Relaxed structures: Ba2ZnWO6

Hydrostatic pressure was applied to Ba2ZnWO6. The atoms and the lattice relaxed at each pressure.

Ba2ZnWO6 (Fm-3m), at 2 GPa, relaxed in PBEsol (VASP):
{"group": "Fm-3m", "cell": {"a": 8.053}, "sites": [["Ba", "8c", 0.25, 0.25, 0.25], ["O", "24e", 0, 0, 0.2392], ["W", "4a", 0, 0, 0], ["Zn", "4b", 0, 0, 0.5]]}

Ba2ZnWO6 (Fm-3m), at 4 GPa, relaxed in PBEsol (VASP):
{"group": "Fm-3m", "cell": {"a": 8.019}, "sites": [["Ba", "8c", 0.25, 0.25, 0.25], ["O", "24e", 0, 0, 0.2397], ["W", "4a", 0, 0, 0], ["Zn", "4b", 0, 0, 0.5]]}

Ba2ZnWO6 (Fm-3m), at 8 GPa, relaxed in PBEsol (VASP):
{"group": "Fm-3m", "cell": {"a": 7.957}, "sites": [["Ba", "8c", 0.25, 0.25, 0.25], ["O", "24e", 0, 0, 0.2406], ["W", "4a", 0, 0, 0], ["Zn", "4b", 0, 0, 0.5]]}
